Relaxed structures: GaAl4As2Sb3

Films of GaAl4As2Sb3 with (010) faces were cut to different thicknesses. Each has the bulk's composition, and bare surfaces. Indices refer to the conventional cell of the ordered crystal (Cm). The in-plane lattice was held at the bulk's, and all atoms relaxed.

GaAl4As2Sb3 (Cm), relaxed in PBEsol:
{"group": "Cm", "cell": {"a": 21.918, "b": 4.215, "c": 5.931, "beta": 105.64}, "sites": [["Al", "2a", 0.0997, 0.5, 0.5851], ["Al", "2a", 0.2069, 0, 0.1917], ["Al", "2a", 0.3072, 0.5, 0.828], ["Al", "2a", 0.3932, 0, 0.4141], ["As", "2a", 0.3038, 0, 0.0547], ["As", "2a", 0.3966, 0.5, 0.6477], ["Ga", "2a", 0.4931, 0.5, 0.9792], ["Sb", "2a", 0.0993, 0, 0.8493], ["Sb", "2a", 0.2066, 0.5, 0.4579], ["Sb", "2a", 0.4936, 0, 0.2423]]}

The (010) surface of GaAl4As2Sb3 (Cm), 4.2 Å film, relaxed in HSE06:
20
Lattice="21.167 0.0044 0 -0.0046 5.9428 0 0 0 15.1108" pbc="T T F"
Sb 0.082 1.723 6.063
Sb 16.849 1.73 6.058
Sb 8.469 1.713 6.23
As 4.249 1.728 6.446
As 12.683 1.729 6.435
Al 19.046 2.724 7.165
Al 2.209 2.784 7.243
Al 14.72 2.777 7.249
Al 6.28 2.687 7.394
Ga 10.646 2.71 7.374
Ga 0.061 5.679 7.737
Al 16.862 5.66 7.716
Al 4.135 5.746 7.861
Al 8.46 5.693 7.945
Al 12.79 5.757 7.867
As 2.097 4.698 8.676
As 14.83 4.702 8.664
Sb 19.051 4.687 8.88
Sb 10.663 4.697 9.047
Sb 6.263 4.699 9.052

The (010) surface of GaAl4As2Sb3 (Cm), 4.2 Å film, relaxed in PBEsol:
20
Lattice="21.1035 0.0024 0 -0.0051 5.9315 0 0 0 15.1108" pbc="T T F"
Sb 16.797 1.738 6.047
Sb 0.081 1.722 6.064
Sb 8.448 1.727 6.224
As 4.239 1.732 6.43
As 12.638 1.732 6.418
Al 18.988 2.704 7.195
Al 2.203 2.77 7.266
Al 14.674 2.763 7.268
Al 6.264 2.669 7.422
Ga 10.615 2.695 7.39
Al 16.813 5.636 7.688
Ga 0.061 5.66 7.72
Al 4.119 5.728 7.842
Al 12.752 5.737 7.844
Al 8.433 5.669 7.915
As 2.084 4.697 8.693
As 14.789 4.699 8.68
Sb 18.997 4.694 8.886
Sb 10.63 4.689 9.046
Sb 6.243 4.703 9.063

The (010) surface of GaAl4As2Sb3 (Cm), 4.2 Å film, relaxed in r2SCAN:
20
Lattice="21.1651 0.0008 0 -0.0056 5.9476 0 0 0 15.1108" pbc="T T F"
Sb 0.082 1.719 6.063
Sb 16.846 1.728 6.053
Sb 8.472 1.714 6.236
As 12.675 1.729 6.45
As 4.251 1.73 6.466
Al 19.044 2.727 7.156
Al 2.208 2.783 7.242
Al 14.716 2.775 7.243
Al 6.282 2.69 7.399
Ga 10.644 2.711 7.378
Ga 0.059 5.684 7.733
Al 16.862 5.664 7.711
Al 4.131 5.749 7.867
Al 12.788 5.758 7.868
Al 8.459 5.7 7.954
As 14.831 4.704 8.645
As 2.089 4.702 8.661
Sb 19.052 4.688 8.874
Sb 10.662 4.693 9.047
Sb 6.261 4.702 9.058

The (010) surface of GaAl4As2Sb3 (Cm), 6.3 Å film, relaxed in HSE06:
30
Lattice="21.167 0.0044 0 -0.0046 5.9428 0 0 0 17.2184" pbc="T T F"
Sb 8.472 1.418 6.137
Sb 0.125 1.436 6.181
Sb 16.807 1.454 6.186
As 4.187 1.501 6.403
As 12.742 1.513 6.398
Al 6.261 2.666 6.906
Ga 10.662 2.691 6.894
Al 19.051 2.678 6.873
Al 2.232 2.826 6.974
Al 14.697 2.831 6.985
Ga 0.136 0.225 8.609
Al 16.798 0.229 8.609
Al 4.116 0.343 8.609
Al 8.461 0.293 8.609
Al 12.819 0.352 8.609
As 2.168 4.679 8.609
Sb 6.275 4.692 8.609
Sb 10.646 4.703 8.609
As 14.763 4.695 8.609
Sb 19.051 4.679 8.609
Al 2.232 2.826 10.244
Al 14.697 2.831 10.232
Al 6.261 2.666 10.312
Ga 10.662 2.691 10.324
Al 19.051 2.678 10.345
As 4.187 1.502 10.815
As 12.742 1.513 10.82
Sb 0.125 1.436 11.036
Sb 16.807 1.454 11.032
Sb 8.472 1.418 11.081

The (010) surface of GaAl4As2Sb3 (Cm), 6.3 Å film, relaxed in PBEsol:
30
Lattice="21.1035 0.0024 0 -0.0051 5.9315 0 0 0 17.2184" pbc="T T F"
Sb 8.456 1.417 6.122
Sb 0.126 1.411 6.179
Sb 16.753 1.437 6.176
As 4.18 1.487 6.395
As 12.691 1.501 6.39
Al 6.252 2.647 6.944
Ga 10.626 2.682 6.923
Al 18.995 2.654 6.902
Al 2.226 2.806 6.998
Al 14.648 2.809 7.01
Ga 0.147 0.244 8.609
Al 8.435 0.342 8.609
Al 16.737 0.253 8.608
Al 4.091 0.373 8.609
Al 12.787 0.378 8.608
As 2.161 4.677 8.609
Sb 6.251 4.707 8.61
Sb 10.612 4.708 8.609
As 14.715 4.693 8.608
Sb 18.996 4.685 8.609
Al 2.226 2.806 10.221
Al 14.648 2.809 10.207
Al 6.252 2.647 10.275
Ga 10.626 2.682 10.295
Al 18.995 2.654 10.316
As 4.18 1.487 10.824
As 12.691 1.501 10.827
Sb 0.126 1.411 11.039
Sb 16.753 1.437 11.04
Sb 8.457 1.417 11.096

The (010) surface of GaAl4As2Sb3 (Cm), 6.3 Å film, relaxed in r2SCAN:
30
Lattice="21.1651 0.0008 0 -0.0056 5.9476 0 0 0 17.2184" pbc="T T F"
Sb 8.477 1.42 6.13
Sb 0.126 1.431 6.18
Sb 16.802 1.454 6.182
As 4.189 1.507 6.41
As 12.734 1.517 6.404
Al 6.263 2.669 6.9
Ga 10.66 2.69 6.895
Al 19.05 2.676 6.863
Al 2.233 2.828 6.97
Al 14.69 2.833 6.982
Ga 0.137 0.221 8.609
Al 16.796 0.224 8.608
Al 4.113 0.341 8.609
Al 8.463 0.296 8.609
Al 12.817 0.349 8.609
As 2.166 4.678 8.609
Sb 6.274 4.693 8.609
Sb 10.643 4.7 8.609
As 14.76 4.694 8.609
Sb 19.051 4.673 8.608
Al 2.233 2.829 10.249
Al 14.69 2.833 10.236
Al 6.263 2.669 10.319
Ga 10.66 2.69 10.323
Al 19.049 2.678 10.355
As 4.189 1.507 10.809
As 12.734 1.517 10.813
Sb 0.125 1.431 11.037
Sb 16.802 1.454 11.035
Sb 8.477 1.42 11.088

The (010) surface of GaAl4As2Sb3 (Cm), 8.4 Å film, relaxed in HSE06:
40
Lattice="21.167 0.0044 0 -0.0046 5.9428 0 0 0 19.326" pbc="T T F"
Sb 8.473 1.417 6.125
Sb 0.15 1.455 6.104
Sb 16.783 1.474 6.091
As 4.19 1.487 6.428
As 12.739 1.491 6.422
Al 19.05 2.583 6.914
Al 6.266 2.593 7.036
Ga 10.659 2.619 7.02
Al 2.236 2.767 7.093
Al 14.694 2.764 7.099
Ga 0.123 0.101 8.41
Al 16.804 0.108 8.391
Al 8.465 0.154 8.487
Al 12.81 0.255 8.548
Al 4.124 0.253 8.551
Sb 19.047 4.602 8.594
As 2.172 4.63 8.676
Sb 6.264 4.608 8.713
Sb 10.658 4.613 8.709
As 14.76 4.634 8.672
Sb 0.077 1.64 10.616
Sb 16.85 1.639 10.612
As 12.758 1.661 10.649
Sb 8.466 1.629 10.732
As 4.179 1.661 10.653
Al 19.046 3.127 10.839
Al 2.224 3.224 10.777
Al 14.705 3.227 10.775
Al 6.218 3.078 10.934
Ga 10.704 3.075 10.915
Al 4.108 5.733 12.226
Al 12.817 5.741 12.232
Ga 0.073 5.588 12.306
Al 16.848 5.567 12.289
Al 8.464 5.552 12.411
As 2.153 4.46 12.903
As 14.771 4.461 12.897
Sb 6.197 4.444 13.234
Sb 10.732 4.429 13.222
Sb 19.054 4.391 13.201

The (010) surface of GaAl4As2Sb3 (Cm), 8.4 Å film, relaxed in PBEsol:
40
Lattice="21.1035 0.0024 0 -0.0051 5.9315 0 0 0 19.326" pbc="T T F"
Sb 0.153 1.438 6.112
Sb 8.455 1.413 6.121
Sb 16.728 1.468 6.083
As 4.177 1.477 6.417
As 12.695 1.483 6.413
Ga 10.627 2.602 7.047
Al 18.992 2.551 6.955
Al 6.251 2.57 7.072
Al 2.229 2.748 7.126
Al 14.648 2.743 7.133
Ga 0.126 0.106 8.417
Al 16.753 0.12 8.387
Al 8.442 0.166 8.487
Al 4.106 0.269 8.549
Al 12.772 0.266 8.547
Sb 18.992 4.604 8.597
As 2.163 4.631 8.686
Sb 6.24 4.61 8.721
Sb 10.628 4.606 8.715
As 14.715 4.636 8.681
Sb 0.079 1.639 10.61
Sb 16.795 1.646 10.604
As 4.166 1.669 10.644
As 12.718 1.667 10.639
Sb 8.443 1.637 10.728
Al 18.991 3.133 10.838
Al 2.218 3.231 10.779
Al 14.655 3.236 10.776
Al 6.199 3.085 10.938
Ga 10.675 3.073 10.908
Al 4.094 5.707 12.192
Al 12.778 5.715 12.199
Al 16.8 5.537 12.254
Ga 0.072 5.567 12.279
Al 8.438 5.516 12.371
As 2.141 4.447 12.912
As 14.726 4.443 12.908
Sb 6.174 4.433 13.243
Sb 10.702 4.405 13.214
Sb 19.004 4.38 13.204

The (010) surface of GaAl4As2Sb3 (Cm), 8.4 Å film, relaxed in r2SCAN:
40
Lattice="21.1651 0.0008 0 -0.0056 5.9476 0 0 0 19.326" pbc="T T F"
Sb 0.151 1.447 6.106
Sb 8.479 1.416 6.125
Sb 16.778 1.473 6.091
As 4.19 1.491 6.437
As 12.731 1.492 6.435
Al 19.049 2.586 6.897
Al 6.268 2.598 7.021
Ga 10.658 2.619 7.019
Al 2.236 2.775 7.079
Al 14.687 2.77 7.087
Ga 0.125 0.099 8.417
Al 16.801 0.105 8.395
Al 8.466 0.152 8.492
Al 4.12 0.253 8.554
Al 12.81 0.252 8.555
Sb 19.048 4.601 8.582
As 2.17 4.631 8.667
Sb 6.262 4.609 8.703
Sb 10.658 4.611 8.704
As 14.757 4.634 8.666
Sb 0.078 1.637 10.622
Sb 16.847 1.636 10.623
Sb 8.468 1.627 10.743
As 4.177 1.659 10.659
As 12.755 1.658 10.658
Al 19.045 3.126 10.833
Al 2.225 3.225 10.77
Al 14.7 3.227 10.772
Al 6.216 3.078 10.93
Ga 10.705 3.073 10.908
Al 4.102 5.744 12.238
Al 12.816 5.749 12.246
Ga 0.072 5.592 12.307
Al 16.847 5.572 12.304
Al 8.464 5.559 12.428
As 2.146 4.466 12.891
As 14.77 4.465 12.888
Sb 6.193 4.447 13.235
Sb 10.731 4.422 13.219
Sb 19.059 4.39 13.201
